Relaxed structures: Cu2CdGeSeTe3

Biaxial strain was applied to Cu2CdGeSeTe3 in the (001) plane. Positive strain is tensile. Indices refer to the conventional cell of the ordered crystal (Cm). On the tetragonal axes of the simpler crystal in which Se and Te aren't told apart, (001) is of the type {001}. The atoms and the rest of the lattice relaxed, so that the only stress is the imposed one.

Cu2CdGeSeTe3 (Cm), relaxed in r2SCAN (our DFT code):
{"group": "Cm", "cell": {"a": 8.594, "b": 8.612, "c": 7.246, "beta": 125.76}, "sites": [["Cd", "2a", 0.0171, 0.5, 0.5213], ["Cu", "4b", 0.0008, 0.2372, 0.9987], ["Ge", "2a", 0.4951, 0.5, 0.5167], ["Se", "2a", 0.4028, 0.5, 0.7783], ["Te", "2a", 0.3733, 0, 0.7897], ["Te", "4b", 0.3666, 0.2634, 0.2355]]}

Cu2CdGeSeTe3 (Cm), relaxed in SG4 (VASP):
{"group": "Cm", "cell": {"a": 8.53, "b": 8.546, "c": 7.17, "beta": 125.86}, "sites": [["Cd", "2a", 0.4848, 0, 0.4781], ["Cu", "4b", 0.4978, 0.2635, 0.0019], ["Ge", "2a", 0.0059, 0, 0.4834], ["Se", "2a", 0.0986, 0, 0.2194], ["Te", "2a", 0.125, 0.5, 0.2056], ["Te", "4b", 0.1336, 0.2376, 0.7677]]}

Cu2CdGeSeTe3 (Cm), -1.5% biaxial strain in the (001) plane, relaxed in r2SCAN (our DFT code):
{"group": "Cm", "cell": {"a": 8.465, "b": 8.483, "c": 7.299, "beta": 124.85}, "sites": [["Cd", "2a", 0.017, 0.5, 0.5216], ["Cu", "4b", 0.0008, 0.2367, 0.9986], ["Ge", "2a", 0.495, 0.5, 0.5163], ["Se", "2a", 0.4018, 0.5, 0.7771], ["Te", "2a", 0.3732, 0, 0.7888], ["Te", "4b", 0.3672, 0.2628, 0.2367]]}

Cu2CdGeSeTe3 (Cm), -1.5% biaxial strain in the (001) plane, relaxed in PBEsol (our DFT code):
{"group": "Cm", "cell": {"a": 8.397, "b": 8.408, "c": 7.245, "beta": 124.82}, "sites": [["Cd", "2a", 0.0163, 0.5, 0.5219], ["Cu", "4b", 0.0015, 0.2363, 0.9984], ["Ge", "2a", 0.4944, 0.5, 0.5162], ["Se", "2a", 0.4005, 0.5, 0.78], ["Te", "2a", 0.3757, 0, 0.7918], ["Te", "4b", 0.3666, 0.2611, 0.2339]]}

Cu2CdGeSeTe3 (Cm), -1.5% biaxial strain in the (001) plane, relaxed in SG4 (VASP):
{"group": "Cm", "cell": {"a": 8.401, "b": 8.417, "c": 7.229, "beta": 124.9}, "sites": [["Cd", "2a", 0.0148, 0.5, 0.5223], ["Cu", "4b", 0.0025, 0.2359, 0.9981], ["Ge", "2a", 0.4938, 0.5, 0.5161], ["Se", "2a", 0.4001, 0.5, 0.779], ["Te", "2a", 0.3745, 0, 0.7934], ["Te", "4b", 0.3674, 0.2618, 0.2337]]}

Cu2CdGeSeTe3 (Cm), -1.5% biaxial strain in the (001) plane, relaxed in HSE06 (our DFT code):
{"group": "Cm", "cell": {"a": 8.478, "b": 8.525, "c": 7.309, "beta": 124.77}, "sites": [["Cd", "2a", 0.0155, 0.5, 0.5206], ["Cu", "4b", 0.0008, 0.236, 0.9983], ["Ge", "2a", 0.4962, 0.5, 0.5164], ["Se", "2a", 0.4002, 0.5, 0.7706], ["Te", "2a", 0.3703, 0, 0.7868], ["Te", "4b", 0.3696, 0.2646, 0.2416]]}

Cu2CdGeSeTe3 (Cm), -0.75% biaxial strain in the (001) plane, relaxed in r2SCAN (our DFT code):
{"group": "Cm", "cell": {"a": 8.529, "b": 8.548, "c": 7.273, "beta": 125.3}, "sites": [["Cd", "2a", 0.0171, 0.5, 0.5215], ["Cu", "4b", 0.0008, 0.237, 0.9987], ["Ge", "2a", 0.4951, 0.5, 0.5165], ["Se", "2a", 0.4023, 0.5, 0.7777], ["Te", "2a", 0.3732, 0, 0.7892], ["Te", "4b", 0.3669, 0.2631, 0.2361]]}

Cu2CdGeSeTe3 (Cm), -0.75% biaxial strain in the (001) plane, relaxed in PBEsol (our DFT code):
{"group": "Cm", "cell": {"a": 8.461, "b": 8.472, "c": 7.217, "beta": 125.28}, "sites": [["Cd", "2a", 0.4837, 0, 0.4782], ["Cu", "4b", 0.4985, 0.2635, 0.0016], ["Ge", "2a", 0.0056, 0, 0.4836], ["Se", "2a", 0.099, 0, 0.2194], ["Te", "2a", 0.1242, 0.5, 0.2077], ["Te", "4b", 0.1337, 0.2386, 0.7668]]}

Cu2CdGeSeTe3 (Cm), -0.75% biaxial strain in the (001) plane, relaxed in SG4 (VASP):
{"group": "Cm", "cell": {"a": 8.465, "b": 8.481, "c": 7.199, "beta": 125.37}, "sites": [["Cd", "2a", 0.0151, 0.5, 0.5221], ["Cu", "4b", 0.0023, 0.2362, 0.9981], ["Ge", "2a", 0.494, 0.5, 0.5164], ["Se", "2a", 0.4008, 0.5, 0.7798], ["Te", "2a", 0.3748, 0, 0.7938], ["Te", "4b", 0.3669, 0.2621, 0.2331]]}

Cu2CdGeSeTe3 (Cm), -0.75% biaxial strain in the (001) plane, relaxed in HSE06 (our DFT code):
{"group": "Cm", "cell": {"a": 8.542, "b": 8.59, "c": 7.284, "beta": 125.22}, "sites": [["Cd", "2a", 0.4846, 0, 0.4796], ["Cu", "4b", 0.4992, 0.2638, 0.0016], ["Ge", "2a", 0.0038, 0, 0.4834], ["Se", "2a", 0.0992, 0, 0.2288], ["Te", "2a", 0.1297, 0.5, 0.2128], ["Te", "4b", 0.1307, 0.2351, 0.7589]]}

Cu2CdGeSeTe3 (Cm), +0.75% biaxial strain in the (001) plane, relaxed in r2SCAN (our DFT code):
{"group": "Cm", "cell": {"a": 8.658, "b": 8.677, "c": 7.22, "beta": 126.22}, "sites": [["Cd", "2a", 0.0171, 0.5, 0.5212], ["Cu", "4b", 0.0008, 0.2374, 0.9988], ["Ge", "2a", 0.4951, 0.5, 0.5169], ["Se", "2a", 0.4034, 0.5, 0.7789], ["Te", "2a", 0.3733, 0, 0.7901], ["Te", "4b", 0.3662, 0.2637, 0.2349]]}

Cu2CdGeSeTe3 (Cm), +0.75% biaxial strain in the (001) plane, relaxed in PBEsol (our DFT code):
{"group": "Cm", "cell": {"a": 8.589, "b": 8.6, "c": 7.162, "beta": 126.24}, "sites": [["Cd", "2a", 0.0162, 0.5, 0.5216], ["Cu", "4b", 0.0016, 0.2369, 0.9985], ["Ge", "2a", 0.4944, 0.5, 0.5168], ["Se", "2a", 0.4019, 0.5, 0.7819], ["Te", "2a", 0.376, 0, 0.7935], ["Te", "4b", 0.3657, 0.2619, 0.2318]]}

Cu2CdGeSeTe3 (Cm), +0.75% biaxial strain in the (001) plane, relaxed in SG4 (VASP):
{"group": "Cm", "cell": {"a": 8.593, "b": 8.609, "c": 7.141, "beta": 126.34}, "sites": [["Cd", "2a", 0.4847, 0, 0.4782], ["Cu", "4b", 0.4979, 0.2633, 0.0019], ["Ge", "2a", 0.0058, 0, 0.4831], ["Se", "2a", 0.098, 0, 0.2187], ["Te", "2a", 0.1248, 0.5, 0.2051], ["Te", "4b", 0.134, 0.2374, 0.7684]]}

Cu2CdGeSeTe3 (Cm), +0.75% biaxial strain in the (001) plane, relaxed in HSE06 (our DFT code):
{"group": "Cm", "cell": {"a": 8.671, "b": 8.719, "c": 7.234, "beta": 126.13}, "sites": [["Cd", "2a", 0.4846, 0, 0.48], ["Cu", "4b", 0.4991, 0.2634, 0.0015], ["Ge", "2a", 0.0038, 0, 0.483], ["Se", "2a", 0.0981, 0, 0.2276], ["Te", "2a", 0.1297, 0.5, 0.2118], ["Te", "4b", 0.1313, 0.2344, 0.7601]]}

Cu2CdGeSeTe3 (Cm), +1.5% biaxial strain in the (001) plane, relaxed in r2SCAN (our DFT code):
{"group": "Cm", "cell": {"a": 8.722, "b": 8.742, "c": 7.194, "beta": 126.69}, "sites": [["Cd", "2a", 0.0172, 0.5, 0.521], ["Cu", "4b", 0.0008, 0.2376, 0.9989], ["Ge", "2a", 0.4952, 0.5, 0.5171], ["Se", "2a", 0.4039, 0.5, 0.7795], ["Te", "2a", 0.3733, 0, 0.7906], ["Te", "4b", 0.3659, 0.264, 0.2342]]}

Cu2CdGeSeTe3 (Cm), +1.5% biaxial strain in the (001) plane, relaxed in PBEsol (our DFT code):
{"group": "Cm", "cell": {"a": 8.653, "b": 8.664, "c": 7.134, "beta": 126.72}, "sites": [["Cd", "2a", 0.0162, 0.5, 0.5216], ["Cu", "4b", 0.0016, 0.2371, 0.9985], ["Ge", "2a", 0.4944, 0.5, 0.5169], ["Se", "2a", 0.4024, 0.5, 0.7825], ["Te", "2a", 0.3762, 0, 0.7941], ["Te", "4b", 0.3653, 0.2621, 0.2311]]}

Cu2CdGeSeTe3 (Cm), +1.5% biaxial strain in the (001) plane, relaxed in SG4 (VASP):
{"group": "Cm", "cell": {"a": 8.657, "b": 8.673, "c": 7.112, "beta": 126.84}, "sites": [["Cd", "2a", 0.4846, 0, 0.4782], ["Cu", "4b", 0.4979, 0.2631, 0.0018], ["Ge", "2a", 0.0058, 0, 0.483], ["Se", "2a", 0.0974, 0, 0.218], ["Te", "2a", 0.1246, 0.5, 0.2044], ["Te", "4b", 0.1344, 0.2371, 0.7692]]}

Cu2CdGeSeTe3 (Cm), +1.5% biaxial strain in the (001) plane, relaxed in HSE06 (our DFT code):
{"group": "Cm", "cell": {"a": 8.736, "b": 8.784, "c": 7.209, "beta": 126.59}, "sites": [["Cd", "2a", 0.0153, 0.5, 0.5197], ["Cu", "4b", 0.001, 0.2368, 0.9986], ["Ge", "2a", 0.4962, 0.5, 0.5172], ["Se", "2a", 0.4024, 0.5, 0.773], ["Te", "2a", 0.3703, 0, 0.7887], ["Te", "4b", 0.3684, 0.2659, 0.2393]]}

Cu2CdGeSeTe3 (Cm), +1.5% biaxial strain in the (001) plane, other dimensions held, relaxed in r2SCAN (our DFT code):
{"group": "Cm", "cell": {"a": 8.722, "b": 8.742, "c": 7.284, "beta": 126.16}, "sites": [["Cd", "2a", 0.0167, 0.5, 0.5204], ["Cu", "4b", 0.0009, 0.2375, 0.9992], ["Ge", "2a", 0.4953, 0.5, 0.5172], ["Se", "2a", 0.4033, 0.5, 0.7783], ["Te", "2a", 0.3729, 0, 0.7897], ["Te", "4b", 0.3664, 0.2641, 0.2352]]}

Cu2CdGeSeTe3 (Cm), +1.5% biaxial strain in the (001) plane, other dimensions held, relaxed in PBEsol (our DFT code):
{"group": "Cm", "cell": {"a": 8.653, "b": 8.664, "c": 7.226, "beta": 126.16}, "sites": [["Cd", "2a", 0.0163, 0.5, 0.5209], ["Cu", "4b", 0.0014, 0.2371, 0.9989], ["Ge", "2a", 0.4948, 0.5, 0.517], ["Se", "2a", 0.4023, 0.5, 0.7818], ["Te", "2a", 0.3761, 0, 0.7931], ["Te", "4b", 0.3654, 0.2621, 0.232]]}

Cu2CdGeSeTe3 (Cm), +1.5% biaxial strain in the (001) plane, other dimensions held, relaxed in SG4 (VASP):
{"group": "Cm", "cell": {"a": 8.657, "b": 8.673, "c": 7.207, "beta": 126.27}, "sites": [["Cd", "2a", 0.0157, 0.5, 0.5211], ["Cu", "4b", 0.0017, 0.2369, 0.9985], ["Ge", "2a", 0.4947, 0.5, 0.517], ["Se", "2a", 0.4027, 0.5, 0.7812], ["Te", "2a", 0.3753, 0, 0.7942], ["Te", "4b", 0.3656, 0.263, 0.2318]]}

Cu2CdGeSeTe3 (Cm), +1.5% biaxial strain in the (001) plane, other dimensions held, relaxed in HSE06 (our DFT code):
{"group": "Cm", "cell": {"a": 8.736, "b": 8.784, "c": 7.296, "beta": 126.08}, "sites": [["Cd", "2a", 0.0152, 0.5, 0.5191], ["Cu", "4b", 0.0009, 0.2369, 0.999], ["Ge", "2a", 0.4965, 0.5, 0.5173], ["Se", "2a", 0.402, 0.5, 0.7716], ["Te", "2a", 0.3696, 0, 0.787], ["Te", "4b", 0.369, 0.2661, 0.2407]]}
